Relaxed structures from a DFT study of Pd on Ge's site in GeSi (F-43m)

They can include metastable forms and reference structures, such as a clean host or a free molecule. Learned potentials proposed many of the starting structures, and made any amorphous part.

A periodic cell (Ge26PdSi27, charge -2), relaxed in r2SCAN:
54
Lattice="-8.3202 0 8.3202 0 8.3202 8.3202 -8.3202 8.3202 0" pbc="T T T"
Si -6.921 6.938 4.126
Si -9.684 9.715 4.131
Si -4.162 4.164 4.158
Ge -8.312 8.311 5.531
Ge -11.116 11.051 5.529
Ge -5.548 5.557 5.55
Ge -8.324 13.852 5.567
Si -6.93 4.151 6.934
Si -9.708 6.942 6.934
Si -4.122 6.94 6.921
Si -6.922 9.705 6.924
Si -9.729 12.444 6.912
Si -12.517 9.711 6.958
Pd -8.315 0.087 8.326
Ge -8.318 5.545 8.321
Ge -11.112 8.312 8.329
Ge -5.528 8.311 8.312
Ge -8.32 11.079 8.319
Ge -11.057 13.862 8.323
Ge -5.584 13.863 8.308
Ge -13.871 11.109 8.379
Si -9.516 15.22 9.539
Si -9.709 4.152 9.707
Si -12.525 6.942 9.715
Si -6.929 6.942 9.709
Si -15.297 9.685 9.689
Si -9.717 9.706 9.717
Si -4.123 9.71 9.685
Si -12.469 12.503 9.708
Si -6.915 12.45 9.725
Ge -10.993 16.622 11
Ge -11.1 5.558 11.083
Ge -8.328 8.311 11.109
Ge -13.89 8.384 11.077
Ge -16.588 11.12 11.099
Ge -11.107 11.095 11.112
Ge -5.529 11.054 11.106
Ge -13.852 13.881 11.106
Ge -8.324 13.853 11.072
Si -9.723 6.936 12.508
Si -12.478 9.676 12.483
Si -6.954 9.714 12.509
Si -15.249 12.503 12.49
Si -9.704 12.496 12.479
Si -12.477 15.296 12.484
Ge -11.07 8.381 13.883
Ge -13.848 11.097 13.856
Ge -8.369 11.108 13.87
Ge -11.103 13.876 13.859
Ge -13.966 16.622 13.962
Si -9.657 9.673 15.281
Si -12.482 12.498 15.26
Si -15.447 15.22 15.418
Ge -11.081 11.1 16.585

A periodic cell (Ge26PdSi27), relaxed in r2SCAN:
54
Lattice="-8.3202 0 8.3202 0 8.3202 8.3202 -8.3202 8.3202 0" pbc="T T T"
Ge -2.765 0.066 2.766
Ge -2.748 5.477 2.752
Ge -8.326 5.611 2.753
Ge -8.277 11.043 2.779
Ge -5.449 8.274 2.87
Si -4.161 4.14 4.161
Si -6.911 6.913 4.196
Si -9.69 9.715 4.193
Ge -11.094 5.557 5.543
Ge -2.855 8.279 5.463
Ge -5.558 0.067 5.55
Ge -5.567 5.478 5.575
Ge -8.31 8.304 5.565
Ge -11.079 11.112 5.564
Ge -5.55 11.107 5.558
Si -6.957 4.073 6.948
Si -9.695 6.918 6.949
Si -4.189 6.916 6.916
Si -12.454 9.713 6.95
Si -6.939 9.719 6.94
Si -9.702 12.517 6.938
Pd -8.319 0.228 8.324
Ge -8.32 5.496 8.318
Ge -13.897 5.612 8.314
Ge -2.74 5.613 8.322
Ge -11.079 8.306 8.332
Ge -5.563 8.305 8.311
Ge -8.317 11.121 8.32
Ge -13.873 11.036 8.36
Si -9.62 15.383 9.644
Si -9.687 4.075 9.686
Si -12.447 6.911 9.727
Si -6.948 6.917 9.693
Si -9.699 9.72 9.698
Si -4.185 9.716 9.684
Si -12.47 12.495 9.713
Si -6.939 12.524 9.704
Si -15.166 9.515 9.815
Ge -5.547 5.555 11.094
Ge -8.33 8.307 11.076
Ge -11.084 11.104 11.087
Ge -5.562 11.112 11.073
Si -9.725 6.916 12.447
Si -6.954 9.722 12.45
Si -12.475 9.742 12.487
Si -15.247 12.498 12.496
Si -9.709 12.505 12.462
Si -12.482 15.257 12.479
Ge -8.318 5.61 13.893
Ge -8.377 11.051 13.854
Si -9.789 9.547 15.153
Si -12.491 12.505 15.252
Si -15.328 15.384 15.329
Ge -11.095 11.046 16.588

A periodic cell (Ge26PdSi27, atomic moments summing to 1.1 μB), relaxed in r2SCAN:
54
Lattice="-8.3202 0 8.3202 0 8.3202 8.3202 -8.3202 8.3202 0" pbc="T T T"
Ge -2.737 0.014 2.739
Ge -5.539 2.767 2.778
Ge -8.313 5.543 2.774
Si -4.161 4.167 4.159
Si -6.929 6.944 4.151
Si -9.699 9.71 4.16
Ge -2.785 2.763 5.538
Ge -11.091 5.547 5.55
Ge -0.013 5.541 5.545
Ge -5.542 5.558 5.543
Ge -8.317 8.317 5.547
Ge -5.542 11.089 5.547
Ge -5.584 0.013 5.582
Ge -8.318 2.777 5.552
Si -6.93 4.17 6.93
Si -9.706 6.939 6.937
Si -4.147 6.944 6.928
Si -12.485 9.709 6.943
Si -6.933 9.708 6.935
Si -9.714 12.463 6.924
Pd -8.314 0.025 8.323
Ge -11.081 2.775 8.32
Ge -5.551 2.781 8.321
Ge -8.319 5.548 8.321
Ge -2.765 5.545 8.308
Ge -11.097 8.317 8.325
Ge -5.542 8.317 8.317
Ge -8.32 11.093 8.32
Ge -5.556 13.865 8.328
Si -9.638 15.232 9.647
Si -9.71 4.17 9.711
Si -12.496 6.945 9.71
Si -6.933 6.94 9.705
Si -15.275 9.69 9.696
Si -9.706 9.708 9.707
Si -4.155 9.711 9.698
Si -12.48 12.479 9.718
Si -6.929 12.469 9.715
Ge -8.321 2.783 11.094
Ge -5.547 5.55 11.093
Ge -11.103 5.559 11.094
Ge -13.875 8.348 11.088
Ge -8.322 8.317 11.095
Ge -11.093 11.089 11.098
Si -9.714 6.943 12.486
Si -12.478 9.701 12.483
Si -6.939 9.711 12.48
Si -15.242 12.478 12.48
Si -9.712 12.476 12.486
Si -12.478 15.247 12.482
Ge -11.082 8.346 13.874
Si -12.474 12.477 15.249
Si -9.678 9.682 15.271
Si -15.324 15.23 15.311

A periodic cell (Ge26PdSi27, charge -4), relaxed in r2SCAN:
54
Lattice="-8.3202 0 8.3202 0 8.3202 8.3202 -8.3202 8.3202 0" pbc="T T T"
Si -6.941 6.928 4.124
Si -9.716 9.723 4.144
Si -4.159 4.157 4.151
Ge -5.545 5.546 5.544
Ge -8.332 8.305 5.538
Ge -11.113 11.067 5.572
Si -6.925 4.139 6.925
Si -9.73 6.936 6.942
Si -4.119 6.926 6.936
Si -12.544 9.704 6.944
Si -6.915 9.7 6.918
Si -9.717 12.502 6.927
Pd -8.152 0.047 8.186
Ge -8.317 5.529 8.316
Ge -11.132 8.312 8.334
Ge -5.531 8.301 8.328
Ge -8.315 11.088 8.309
Ge -13.908 11.076 8.395
Ge -11.018 13.903 8.378
Si -9.474 15.383 9.494
Si -9.71 4.131 9.709
Si -12.549 6.932 9.71
Si -6.937 6.935 9.724
Si -15.336 9.646 9.656
Si -9.718 9.716 9.713
Si -4.133 9.715 9.711
Si -12.482 12.5 9.685
Si -6.941 12.505 9.715
Ge -8.385 13.9 11.035
Ge -10.98 16.602 10.99
Ge -11.09 5.555 11.072
Ge -8.334 8.311 11.12
Ge -13.915 8.374 11.072
Ge -16.592 11.069 11.098
Ge -11.107 11.101 11.114
Ge -5.569 11.07 11.094
Ge -13.858 13.843 11.102
Si -12.401 15.258 12.407
Si -9.716 6.926 12.527
Si -12.463 9.652 12.473
Si -6.938 9.705 12.524
Si -15.263 12.466 12.477
Si -9.682 12.491 12.499
Ge -13.838 11.072 13.844
Ge -13.843 16.564 13.834
Ge -11.058 8.371 13.911
Ge -8.384 11.064 13.906
Ge -16.594 13.841 13.872
Ge -11.107 13.834 13.87
Si -15.265 15.237 15.248
Si -9.616 9.619 15.339
Si -12.479 12.457 15.285
Ge -11.076 11.052 16.585
Ge -13.891 13.845 16.59

A periodic cell (Ge26PdSi27, charge -3, atomic moments summing to 0.6 μB), relaxed in r2SCAN:
54
Lattice="-8.3202 0 8.3202 0 8.3202 8.3202 -8.3202 8.3202 0" pbc="T T T"
Si -6.933 6.931 4.115
Si -9.705 9.714 4.132
Si -4.162 4.16 4.159
Ge -8.319 8.31 5.53
Ge -5.552 5.556 5.55
Ge -11.106 11.065 5.553
Si -6.929 4.134 6.93
Si -9.716 6.935 6.934
Si -4.111 6.93 6.928
Si -12.53 9.704 6.938
Si -6.922 9.703 6.928
Si -9.719 12.485 6.919
Pd -8.253 0.067 8.273
Ge -8.318 5.534 8.321
Ge -11.122 8.316 8.325
Ge -5.519 8.309 8.319
Ge -8.32 11.092 8.318
Ge -13.88 11.085 8.386
Ge -11.034 13.888 8.364
Si -9.527 15.328 9.546
Si -9.711 4.136 9.712
Si -12.535 6.933 9.704
Si -6.928 6.936 9.713
Si -15.32 9.662 9.664
Si -9.717 9.709 9.716
Si -4.118 9.711 9.703
Si -12.47 12.498 9.69
Si -6.924 12.49 9.715
Ge -8.366 13.883 11.046
Ge -11.017 16.591 11.026
Ge -11.096 5.559 11.082
Ge -8.323 8.314 11.116
Ge -13.901 8.383 11.067
Ge -16.585 11.087 11.095
Ge -11.109 11.099 11.117
Ge -5.547 11.067 11.092
Ge -13.848 13.861 11.102
Si -9.709 6.928 12.52
Si -12.477 9.665 12.485
Si -6.933 9.709 12.516
Si -15.259 12.486 12.474
Si -9.684 12.492 12.483
Si -12.455 15.275 12.464
Ge -11.057 8.381 13.898
Ge -13.847 11.094 13.854
Ge -8.377 11.079 13.879
Ge -16.6 13.854 13.885
Ge -11.101 13.851 13.86
Ge -13.908 16.577 13.9
Si -9.631 9.645 15.316
Si -12.472 12.48 15.277
Si -15.362 15.257 15.342
Ge -11.073 11.073 16.579
Ge -13.901 13.863 16.592

A periodic cell (Ge26PdSi27, charge -1, atomic moments summing to 0.5 μB), relaxed in r2SCAN:
54
Lattice="-8.3202 0 8.3202 0 8.3202 8.3202 -8.3202 8.3202 0" pbc="T T T"
Ge -2.718 0.027 2.723
Ge -8.324 5.577 2.75
Ge -2.761 5.51 2.757
Ge -5.503 8.32 2.821
Si -4.16 4.148 4.16
Si -6.914 6.921 4.168
Si -9.686 9.714 4.165
Ge -5.602 0.027 5.597
Ge -5.556 5.51 5.566
Ge -8.31 8.305 5.551
Ge -11.093 11.084 5.55
Si -6.945 4.104 6.941
Si -9.7 6.925 6.941
Si -4.158 6.926 6.919
Si -6.929 9.71 6.934
Si -9.711 12.485 6.929
Si -12.482 9.711 6.954
Pd -8.323 0.181 8.319
Ge -8.319 5.513 8.32
Ge -11.093 8.305 8.329
Ge -5.546 8.306 8.314
Ge -8.319 11.097 8.321
Ge -11.055 13.904 8.326
Ge -13.869 11.068 8.369
Si -9.563 15.316 9.592
Si -9.697 4.104 9.695
Si -12.481 6.923 9.722
Si -6.939 6.924 9.7
Si -9.707 9.71 9.708
Si -4.155 9.715 9.684
Si -12.468 12.499 9.708
Si -6.929 12.489 9.712
Si -15.219 9.597 9.764
Ge -8.327 8.306 11.091
Ge -16.591 11.077 11.103
Ge -11.094 11.1 11.097
Ge -5.548 11.084 11.089
Ge -13.857 13.878 11.101
Si -9.724 6.923 12.474
Si -12.478 9.712 12.483
Si -6.956 9.718 12.478
Si -15.251 12.503 12.495
Si -9.706 12.505 12.465
Si -12.478 15.279 12.482
Ge -11.131 8.323 13.825
Ge -8.318 5.579 13.895
Ge -13.862 11.102 13.866
Ge -8.377 11.081 13.855
Ge -11.1 13.875 13.861
Si -9.742 9.618 15.197
Si -12.493 12.504 15.257
Si -15.388 15.317 15.38
Ge -11.095 11.074 16.582
Ge -13.904 13.903 16.632

A periodic cell (Ge63PdSi64, charge -2), relaxed in r2SCAN:
128
Lattice="-11.0936 0 11.0936 0 11.0936 11.0936 -11.0936 11.0936 0" pbc="T T T"
Si -9.695 9.718 4.127
Si -12.454 12.495 4.12
Si -4.157 4.163 4.154
Si -6.938 6.935 4.156
Ge -2.769 2.757 5.526
Ge -5.549 5.548 5.545
Ge -8.326 8.332 5.538
Ge -11.088 11.094 5.522
Si -6.94 4.163 6.935
Si -9.707 6.937 6.927
Si -4.16 6.936 6.932
Si -12.476 9.719 6.921
Si -6.92 9.711 6.921
Si -15.262 12.486 6.93
Si -9.707 12.481 6.921
Si -12.482 15.245 6.918
Ge -5.577 2.755 8.329
Ge -8.33 5.545 8.329
Ge -13.872 5.564 8.315
Ge -11.095 8.327 8.314
Ge -5.534 8.334 8.327
Ge -13.873 11.093 8.316
Ge -8.311 11.098 8.309
Ge -11.091 13.866 8.315
Ge -13.881 16.609 8.308
Ge -11.097 19.394 8.324
Si -9.713 4.143 9.71
Si -12.477 6.942 9.711
Si -6.927 6.938 9.703
Si -15.268 9.719 9.712
Si -9.701 9.714 9.7
Si -4.118 9.719 9.695
Si -18.078 12.488 9.735
Si -12.483 12.482 9.704
Si -6.921 12.481 9.704
Si -15.273 15.243 9.704
Si -9.708 15.26 9.706
Si -12.502 18.003 9.683
Pd -11.088 0.091 11.094
Ge -11.094 5.542 11.093
Ge -13.874 8.327 11.093
Ge -8.314 8.327 11.093
Ge -16.67 11.093 11.1
Ge -11.094 11.093 11.092
Ge -5.52 11.093 11.084
Ge -13.874 13.865 11.095
Ge -8.316 13.866 11.088
Ge -16.634 16.647 11.099
Ge -11.094 16.648 11.093
Ge -13.833 19.413 11.097
Ge -8.356 19.413 11.085
Ge -19.433 13.879 11.152
Si -12.28 20.763 12.314
Si -12.476 4.143 12.474
Si -15.264 6.938 12.48
Si -9.711 6.942 12.475
Si -18.074 9.72 12.487
Si -12.487 9.714 12.485
Si -6.92 9.719 12.472
Si -20.843 12.463 12.475
Si -15.268 12.48 12.479
Si -9.706 12.483 12.48
Si -4.112 12.488 12.451
Si -6.917 15.245 12.478
Si -18.026 15.274 12.479
Si -12.482 15.259 12.478
Si -15.245 18.038 12.466
Si -9.69 18.008 12.499
Ge -13.74 22.172 13.747
Ge -13.86 5.545 13.855
Ge -8.313 5.568 13.873
Ge -16.659 8.334 13.855
Ge -11.093 8.327 13.87
Ge -5.529 8.331 13.86
Ge -13.879 11.098 13.875
Ge -8.317 11.092 13.868
Ge -19.424 11.159 13.864
Ge -5.521 13.849 13.854
Ge -22.134 13.898 13.87
Ge -16.651 13.874 13.871
Ge -11.099 13.866 13.87
Ge -13.868 16.649 13.868
Ge -8.312 16.611 13.873
Ge -11.094 19.398 13.858
Si -15.2 20.824 15.203
Si -12.483 6.937 15.256
Si -15.271 9.711 15.261
Si -9.713 9.719 15.264
Si -18.021 12.474 15.26
Si -12.483 12.48 15.263
Si -6.929 12.486 15.253
Si -9.709 15.246 15.266
Si -20.798 15.283 15.264
Si -15.253 15.256 15.251
Si -12.471 18.03 15.254
Si -18.018 18.051 15.256
Ge -13.865 8.33 16.643
Ge -16.641 11.122 16.639
Ge -5.548 11.089 16.639
Ge -19.409 13.874 16.632
Ge -13.872 13.873 16.648
Ge -22.183 16.647 16.646
Ge -16.64 16.649 16.64
Ge -11.102 16.647 16.634
Ge -13.863 19.42 16.628
Ge -8.325 8.328 16.651
Ge -11.102 11.093 16.663
Ge -8.328 13.851 16.657
Si -15.259 12.472 18.02
Si -18.027 15.256 18.029
Si -12.481 15.278 18.018
Si -20.81 18.029 18.024
Si -15.26 18.048 18.025
Si -12.496 9.714 18.055
Si -9.734 12.493 18.063
Si -18.081 20.824 18.076
Ge -13.858 11.156 19.414
Ge -16.629 13.873 19.408
Ge -11.147 13.891 19.412
Ge -19.412 16.649 19.411
Ge -16.659 19.422 19.419
Ge -19.541 22.172 19.531
Si -12.437 12.454 20.809
Si -15.254 15.271 20.802
Si -18.036 18.037 20.813
Si -21.004 20.759 20.96
Ge -13.846 13.874 22.127
Ge -16.647 16.646 22.177

A periodic cell (Ge63PdSi64), relaxed in r2SCAN:
128
Lattice="-11.0936 0 11.0936 0 11.0936 11.0936 -11.0936 11.0936 0" pbc="T T T"
Ge -2.738 0.037 2.743
Ge -11.087 8.374 2.744
Ge -2.754 5.496 2.754
Ge -5.529 8.293 2.776
Ge -11.057 13.808 2.763
Ge -8.215 11.068 2.881
Si -4.157 4.144 4.157
Si -6.93 6.92 4.163
Si -9.684 9.693 4.185
Si -12.467 12.482 4.178
Ge -5.547 0.017 5.545
Ge -5.546 5.528 5.546
Ge -13.866 8.326 5.544
Ge -2.777 8.293 5.527
Ge -5.546 11.084 5.547
Ge -8.314 8.292 5.569
Ge -11.082 11.083 5.557
Ge -13.865 13.865 5.556
Ge -8.311 13.87 5.56
Ge -11.091 16.643 5.554
Si -6.937 4.145 6.935
Si -9.706 6.905 6.948
Si -4.163 6.921 6.93
Si -12.473 9.699 6.939
Si -6.934 9.703 6.938
Si -15.245 12.472 6.945
Si -9.705 12.483 6.94
Si -12.478 15.256 6.937
Ge -2.874 11.076 8.216
Ge -8.356 0.037 8.349
Ge -8.338 5.497 8.339
Ge -16.646 8.328 8.321
Ge -11.091 8.303 8.325
Ge -5.562 8.295 8.319
Ge -13.859 11.081 8.329
Ge -8.323 11.089 8.324
Ge -16.635 13.864 8.324
Ge -11.091 13.872 8.326
Ge -5.557 13.87 8.313
Ge -13.864 16.642 8.324
Si -9.731 4.09 9.723
Si -12.477 6.916 9.71
Si -6.948 6.908 9.706
Si -15.251 9.7 9.715
Si -9.709 9.698 9.709
Si -4.176 9.7 9.686
Si -18.017 12.479 9.719
Si -12.478 12.482 9.709
Si -6.939 12.484 9.706
Si -15.252 15.256 9.709
Si -9.707 15.269 9.707
Si -12.481 18.042 9.704
Ge -2.756 13.807 11.05
Pd -11.096 0.228 11.093
Ge -11.093 5.514 11.092
Ge -13.864 8.304 11.095
Ge -8.326 8.304 11.092
Ge -19.459 8.383 11.099
Ge -2.722 8.389 11.086
Ge -16.634 11.084 11.104
Ge -11.094 11.089 11.093
Ge -5.554 11.084 11.083
Ge -19.439 13.797 11.128
Ge -13.862 13.872 11.095
Ge -8.325 13.872 11.092
Ge -16.634 16.643 11.097
Ge -11.092 16.657 11.095
Si -12.371 20.919 12.402
Si -12.459 4.091 12.458
Si -15.24 6.906 12.481
Si -9.711 6.914 12.476
Si -18.008 9.694 12.5
Si -12.479 9.698 12.477
Si -6.938 9.7 12.471
Si -15.249 12.484 12.481
Si -9.709 12.481 12.477
Si -4.167 12.48 12.462
Si -18.033 15.237 12.487
Si -12.48 15.269 12.479
Si -6.934 15.257 12.477
Si -9.705 18.044 12.485
Si -15.232 18.063 12.47
Si -20.717 12.304 12.584
Ge -11.095 8.304 13.86
Ge -5.543 8.327 13.864
Ge -13.864 11.089 13.862
Ge -8.328 11.081 13.857
Ge -16.631 13.87 13.874
Ge -11.095 13.873 13.86
Ge -5.551 13.863 13.86
Ge -19.411 16.632 13.87
Ge -8.323 16.641 13.862
Ge -13.861 16.668 13.86
Si -12.48 6.907 15.237
Si -15.251 9.702 15.249
Si -9.716 9.7 15.248
Si -12.482 12.483 15.245
Si -6.944 12.474 15.24
Si -15.247 15.275 15.246
Si -9.71 15.259 15.249
Si -12.472 18.056 15.239
Si -15.236 20.802 15.236
Si -17.98 12.492 15.301
Si -20.792 15.242 15.256
Si -18.029 18.031 15.252
Ge -8.322 8.327 16.643
Ge -11.104 11.085 16.631
Ge -13.876 13.869 16.627
Ge -8.324 13.865 16.63
Ge -11.099 16.645 16.632
Ge -16.641 16.652 16.64
Si -12.502 9.697 18.004
Si -15.299 12.492 17.981
Si -9.724 12.486 18.012
Si -12.49 15.249 18.017
Si -18.033 15.276 18.035
Si -15.254 18.031 18.028
Si -20.81 18.059 18.044
Si -18.045 20.803 18.043
Ge -11.139 13.82 19.414
Ge -13.87 16.633 19.41
Ge -19.42 16.669 19.42
Ge -11.102 8.382 19.452
Si -12.562 12.327 20.695
Si -15.253 15.242 20.793
Si -18.046 18.06 20.81
Si -20.898 20.921 20.892
Ge -16.647 16.644 22.181

A periodic cell (Ge63PdSi64, charge -1, atomic moments summing to 0.5 μB), relaxed in r2SCAN:
128
Lattice="-11.0936 0 11.0936 0 11.0936 11.0936 -11.0936 11.0936 0" pbc="T T T"
Ge -2.692 0.015 2.698
Ge -2.76 5.516 2.757
Ge -11.091 8.343 2.752
Ge -5.543 8.313 2.77
Si -4.159 4.153 4.157
Si -6.934 6.93 4.16
Si -9.689 9.702 4.16
Si -12.461 12.489 4.151
Ge -5.548 0.008 5.546
Ge -5.548 5.54 5.546
Ge -13.866 8.33 5.538
Ge -2.775 8.312 5.537
Ge -11.085 11.088 5.54
Ge -13.864 13.86 5.543
Ge -8.319 8.311 5.557
Si -6.937 4.153 6.934
Si -9.706 6.92 6.939
Si -4.162 6.929 6.931
Si -12.475 9.71 6.931
Si -6.929 9.71 6.931
Si -15.253 12.48 6.938
Si -9.708 12.482 6.932
Si -12.48 15.253 6.928
Ge -8.335 5.516 8.335
Ge -16.652 8.332 8.323
Ge -11.093 8.315 8.319
Ge -5.55 8.314 8.322
Ge -0.005 8.346 8.344
Ge -13.867 11.088 8.322
Ge -8.32 11.093 8.32
Ge -16.65 13.857 8.327
Ge -11.092 13.87 8.321
Ge -13.872 16.628 8.317
Ge -8.402 0.014 8.396
Si -9.725 4.112 9.717
Si -12.477 6.93 9.71
Si -6.94 6.922 9.704
Si -15.258 9.711 9.713
Si -9.707 9.705 9.706
Si -4.15 9.709 9.689
Si -18.044 12.484 9.728
Si -12.482 12.483 9.706
Si -6.932 12.483 9.705
Si -15.262 15.252 9.707
Si -9.707 15.265 9.706
Si -12.49 18.025 9.694
Pd -11.098 0.174 11.089
Ge -11.095 5.527 11.092
Ge -13.869 8.315 11.094
Ge -8.32 8.316 11.092
Ge -16.65 11.088 11.103
Ge -11.094 11.093 11.093
Ge -5.538 11.089 11.083
Ge -19.433 13.837 11.142
Ge -13.867 13.87 11.095
Ge -8.321 13.87 11.09
Ge -16.634 16.647 11.098
Ge -11.093 16.652 11.094
Ge -8.361 19.447 11.093
Ge -13.821 19.453 11.09
Si -12.324 20.851 12.358
Si -12.467 4.112 12.464
Si -15.25 6.921 12.481
Si -9.712 6.929 12.474
Si -18.037 9.706 12.496
Si -12.482 9.705 12.479
Si -6.93 9.711 12.472
Si -20.768 12.381 12.541
Si -15.257 12.483 12.48
Si -9.707 12.483 12.479
Si -4.142 12.486 12.455
Si -18.029 15.258 12.484
Si -12.482 15.266 12.479
Si -6.927 15.253 12.477
Si -9.698 18.027 12.492
Si -15.238 18.055 12.466
Ge -8.316 5.556 13.871
Ge -11.095 8.315 13.865
Ge -5.536 8.332 13.862
Ge -19.358 11.107 13.929
Ge -13.869 11.093 13.866
Ge -8.323 11.088 13.863
Ge -22.141 13.851 13.866
Ge -16.638 13.874 13.872
Ge -11.097 13.871 13.864
Ge -5.538 13.857 13.857
Ge -8.317 16.628 13.868
Ge -13.864 16.664 13.863
Si -12.484 6.921 15.245
Si -6.936 12.48 15.246
Si -15.249 15.27 15.248
Si -12.471 18.048 15.245
Si -15.219 20.817 15.219
Si -15.26 9.709 15.254
Si -9.714 9.71 15.255
Si -18 12.489 15.282
Si -12.482 12.482 15.253
Si -20.795 15.265 15.26
Si -9.71 15.254 15.258
Si -18.024 18.044 15.254
Ge -8.322 8.331 16.648
Ge -16.642 11.104 16.639
Ge -11.103 11.089 16.646
Ge -19.409 13.874 16.646
Ge -13.873 13.874 16.634
Ge -8.326 13.859 16.642
Ge -22.183 16.648 16.647
Ge -11.101 16.649 16.631
Ge -16.641 16.654 16.639
Si -12.5 9.706 18.027
Si -15.283 12.488 17.996
Si -9.729 12.49 18.036
Si -18.033 15.271 18.032
Si -12.486 15.268 18.015
Si -20.811 18.049 18.035
Si -15.258 18.043 18.026
Si -18.063 20.817 18.061
Ge -13.924 11.114 19.351
Ge -16.644 13.875 19.407
Ge -11.147 13.856 19.408
Ge -13.873 16.648 19.408
Ge -19.418 16.664 19.417
Si -12.518 12.397 20.737
Si -15.258 15.263 20.795
Si -18.042 18.053 20.812
Si -20.949 20.85 20.931
Ge -13.855 13.845 22.13
Ge -16.65 16.649 22.179

A periodic cell (Ge63PdSi64, charge -2), relaxed in r2SCAN:
128
Lattice="-11.0936 0 11.0936 0 11.0936 11.0936 -11.0936 11.0936 0" pbc="T T T"
Ge -13.813 11.07 2.746
Ge -5.528 2.766 2.763
Ge -0.003 2.827 2.822
Ge -5.587 8.342 2.76
Si -4.163 4.164 4.165
Si -6.944 6.938 4.162
Si -9.711 9.712 4.151
Si -12.493 12.497 4.164
Ge -0.003 5.546 5.542
Ge -11.095 5.55 5.543
Ge -11.098 11.101 5.543
Ge -5.552 5.551 5.55
Ge -8.325 8.334 5.551
Ge -13.879 13.867 5.563
Si -6.944 4.162 6.936
Si -9.708 6.939 6.935
Si -4.16 6.938 6.938
Si -12.485 9.715 6.933
Si -6.921 9.711 6.936
Si -15.277 12.486 6.943
Si -9.706 12.482 6.933
Si -12.486 15.259 6.937
Ge -5.587 2.761 8.341
Ge -8.325 5.553 8.33
Ge -11.099 8.326 8.323
Ge -5.521 8.341 8.337
Ge -13.881 11.096 8.323
Ge -8.311 11.101 8.323
Ge -11.094 13.871 8.321
Ge -13.87 16.643 8.333
Si -9.713 4.154 9.706
Si -12.487 6.938 9.711
Si -6.921 6.941 9.707
Si -15.276 9.713 9.709
Si -9.703 9.712 9.707
Si -4.106 9.723 9.715
Si -18.095 12.462 9.711
Si -12.487 12.483 9.705
Si -6.913 12.483 9.709
Si -15.272 15.252 9.706
Si -9.704 15.259 9.707
Si -12.474 18.044 9.699
Ge -8.399 2.729 11.129
Ge -13.829 2.771 11.06
Ge -11.098 5.548 11.097
Ge -13.883 8.326 11.093
Ge -8.312 8.328 11.096
Pd -22.114 11.082 11.056
Ge -16.68 11.094 11.093
Ge -11.096 11.098 11.095
Ge -5.514 11.103 11.095
Ge -13.879 13.867 11.095
Ge -8.311 13.87 11.091
Ge -16.639 16.646 11.106
Ge -11.093 16.65 11.092
Ge -13.789 19.47 11.124
Si -12.332 20.89 12.441
Si -12.494 4.171 12.492
Si -15.278 6.946 12.484
Si -9.707 6.938 12.478
Si -18.096 9.715 12.463
Si -12.489 9.709 12.48
Si -6.913 9.717 12.475
Si -21 12.479 12.474
Si -15.277 12.477 12.474
Si -9.701 12.483 12.479
Si -4.112 12.487 12.476
Si -18.053 15.241 12.459
Si -12.483 15.258 12.474
Si -6.922 15.255 12.482
Si -9.704 18.046 12.473
Si -15.224 18.051 12.46
Ge -19.495 11.136 13.82
Ge -8.315 5.55 13.863
Ge -13.88 5.565 13.868
Ge -11.095 8.325 13.867
Ge -13.882 11.097 13.865
Ge -8.311 11.095 13.865
Ge -16.663 13.87 13.862
Ge -11.097 13.868 13.864
Ge -13.868 16.649 13.865
Ge -8.324 16.643 13.857
Ge -16.615 19.423 13.86
Ge -11.108 19.416 13.868
Si -18.053 12.467 15.233
Si -15.259 15.253 15.244
Si -18.015 18.038 15.237
Si -15.232 20.824 15.24
Si -12.488 6.942 15.258
Si -15.274 9.708 15.251
Si -9.704 9.711 15.254
Si -12.483 12.478 15.253
Si -6.922 12.485 15.252
Si -20.797 15.28 15.273
Si -9.705 15.255 15.251
Si -12.473 18.027 15.256
Ge -13.872 8.336 16.645
Ge -16.642 11.113 16.64
Ge -11.095 11.094 16.645
Ge -19.409 13.869 16.637
Ge -13.87 13.872 16.64
Ge -8.325 13.86 16.641
Ge -16.638 16.647 16.634
Ge -19.403 19.411 16.633
Ge -13.867 19.419 16.633
Ge -16.635 22.18 16.633
Si -12.474 9.705 18.042
Si -15.226 12.468 18.042
Si -9.707 12.476 18.042
Si -18.016 15.249 18.025
Si -12.476 15.263 18.017
Si -20.794 18.001 17.994
Si -15.254 18.037 18.025
Si -18.029 20.812 18.018
Ge -16.618 13.87 19.411
Ge -11.112 13.875 19.408
Ge -19.405 16.638 19.404
Ge -13.869 16.643 19.407
Ge -22.158 19.367 19.364
Ge -16.653 19.414 19.406
Ge -19.455 22.128 19.421
Ge -13.791 11.136 19.463
Si -15.241 15.257 20.81
Si -18.026 18.022 20.803
Si -20.897 20.774 20.781
Si -12.354 12.469 20.882
Ge -19.447 19.418 22.125
Ge -16.637 16.639 22.175
